Relaxed structures: Ni

Films of Ni with (001) faces were cut to different thicknesses. Each has the bulk's composition, and bare surfaces. The in-plane lattice was held at the bulk's, and all atoms relaxed.

The (001) surface of Ni (Fm-3m), 5.2 Å film, spin-polarized, relaxed in PBEsol (Quantum ESPRESSO):
3
Lattice="2.4485 0 0 0 2.4485 0 0 0 16.4647" pbc="T T F"
Ni 1.224 1.224 6.552
Ni 0 0 8.232
Ni 1.224 1.224 9.913

The (001) surface of Ni (Fm-3m), 15.6 Å film, spin-polarized, relaxed in PBEsol (Quantum ESPRESSO):
9
Lattice="2.4485 0 0 0 2.4485 0 0 0 26.8588" pbc="T T F"
Ni 1.224 1.224 6.546
Ni 0 0 8.217
Ni 1.224 1.224 9.962
Ni 0 0 11.697
Ni 1.224 1.224 13.429
Ni 0 0 15.161
Ni 1.224 1.224 16.897
Ni 0 0 18.642
Ni 1.224 1.224 20.312
